Relaxed structures: TaWMo2P4

In TaWMo2P4, every P atom was replaced by N or As. Each began in the structure of TaWMo2P4, and the atoms and the lattice relaxed within its symmetry.

TaWMo2P4 (Pmm2), relaxed in PBE:
{"group": "Pmm2", "cell": {"a": 3.26, "b": 6.47, "c": 11.306}, "sites": [["Mo", "1b", 0, 0.5, 0.5008], ["Mo", "1b", 0, 0.5, 0.9981], ["Mo", "1c", 0.5, 0, 0.2481], ["Mo", "1c", 0.5, 0, 0.7516], ["P", "2g", 0, 0.2479, 0.3334], ["P", "2g", 0, 0.2505, 0.8332], ["P", "2h", 0.5, 0.2467, 0.0807], ["P", "2h", 0.5, 0.2549, 0.5858], ["Ta", "1a", 0, 0, 0.5023], ["Ta", "1d", 0.5, 0.5, 0.2476], ["W", "1a", 0, 0, 0.9987], ["W", "1d", 0.5, 0.5, 0.7532]]}

TaWMo2As4 (Pmm2), held on the lattice of TaWMo2P4, relaxed in PBE:
{"group": "Pmm2", "cell": {"a": 3.26, "b": 6.47, "c": 11.307}, "sites": [["As", "2g", 0, 0.2473, 0.3336], ["As", "2g", 0, 0.2489, 0.8331], ["As", "2h", 0.5, 0.249, 0.0814], ["As", "2h", 0.5, 0.2549, 0.5852], ["Mo", "1b", 0, 0.5, 0.4997], ["Mo", "1b", 0, 0.5, 0.998], ["Mo", "1c", 0.5, 0, 0.2478], ["Mo", "1c", 0.5, 0, 0.7504], ["Ta", "1a", 0, 0, 0.5026], ["Ta", "1d", 0.5, 0.5, 0.2488], ["W", "1a", 0, 0, 0.9996], ["W", "1d", 0.5, 0.5, 0.7532]]}
